Relaxed structures: HfTa2NbC4

One point defect at a time was put into HfTa2NbC4: C vacancy (next to 1 Hf, 2 Nb and 3 Ta); Ta vacancy (site 2 of 2); Hf-on-Ta antisite (site 2 of 2). The perfect cell has 32 atoms. Its lattice was held, and the atoms relaxed.

HfTa2NbC4 (P2/m), relaxed in PBEsol (VASP):
{"group": "P2/m", "cell": {"a": 5.488, "b": 3.166, "c": 5.49, "beta": 109.43}, "sites": [["C", "2m", 0.2434, 0, 0.7457], ["C", "2n", 0.2452, 0.5, 0.2506], ["Hf", "1e", 0.5, 0.5, 0], ["Nb", "1g", 0.5, 0, 0.5], ["Ta", "1a", 0, 0, 0], ["Ta", "1f", 0, 0.5, 0.5]]}

A neutral C vacancy (next to 1 Hf, 2 Nb and 3 Ta) in HfTa2NbC4 (P2/m), 32-atom cell, relaxed in PBEsol (VASP):
31
Lattice="3.6605 0 5.1782 -5.4885 6.3313 -0.0016 -5.4885 -6.3313 -0.0016" pbc="T T T"
Hf -8.258 -1.574 0.017
Hf -2.77 -1.592 0.018
Ta -5.478 -0.021 0.021
Ta -5.478 3.187 0.021
C -7.281 -3.176 1.313
C -4.597 -1.606 1.293
C -7.292 0.004 1.318
C -1.792 0.01 1.315
C -4.6 1.583 1.3
C -7.292 3.162 1.318
C -4.597 4.771 1.293
Nb -3.618 -3.103 2.631
Ta -6.368 -1.594 2.563
Ta -0.88 -1.572 2.565
Nb -3.672 -0.028 2.574
Ta -6.436 1.583 2.608
Nb -3.672 3.194 2.574
Nb -3.618 6.269 2.631
Ta -1.01 1.583 2.654
C -2.718 -4.748 3.878
C -0.03 -3.169 3.861
C -2.72 -1.608 3.88
C -5.518 0.003 3.859
C -0.022 0.01 3.853
C -2.72 1.583 3.882
C -0.022 3.155 3.853
C -2.72 4.774 3.88
Ta -1.857 -3.106 5.122
Hf -4.509 1.583 5.129
Ta -1.857 6.272 5.122
Hf 0.94 1.583 5.159

A neutral Ta vacancy (site 2 of 2) in HfTa2NbC4 (P2/m), 32-atom cell, relaxed in PBEsol (VASP):
{"group": "C2/m", "cell": {"a": 10.977, "b": 12.663, "c": 6.341, "beta": 125.27}, "sites": [["C", "4i", 0.2481, 0, 0.7494], ["C", "4i", 0.2488, 0.5, 0.75], ["C", "8j", 0.0005, 0.3707, 0.7486], ["C", "8j", 0.0009, 0.124, 0.7441], ["C", "8j", 0.2474, 0.2503, 0.7489], ["Hf", "2a", 0, 0, 0], ["Hf", "2b", 0, 0.5, 0], ["Hf", "4g", 0, 0.2444, 0], ["Nb", "8j", 0.2414, 0.3772, 0.4948], ["Ta", "2c", 0, 0, 0.5], ["Ta", "4h", 0, 0.2517, 0.5], ["Ta", "8j", 0.2418, 0.377, 0.9886]]}

A neutral Hf-on-Ta antisite (site 2 of 2) in HfTa2NbC4 (P2/m), 32-atom cell, relaxed in PBEsol (VASP):
{"group": "C2/m", "cell": {"a": 10.977, "b": 12.663, "c": 6.341, "beta": 125.27}, "sites": [["C", "4i", 0.2468, 0, 0.7488], ["C", "4i", 0.2496, 0.5, 0.7517], ["C", "8j", 0.001, 0.1245, 0.7452], ["C", "8j", 0.0011, 0.3731, 0.7485], ["C", "8j", 0.2477, 0.25, 0.7498], ["Hf", "2a", 0, 0, 0], ["Hf", "2b", 0, 0.5, 0], ["Hf", "2d", 0, 0.5, 0.5], ["Hf", "4g", 0, 0.2484, 0], ["Nb", "8j", 0.25, 0.3745, 0.4996], ["Ta", "2c", 0, 0, 0.5], ["Ta", "4h", 0, 0.2493, 0.5], ["Ta", "8j", 0.2498, 0.3747, 0]]}
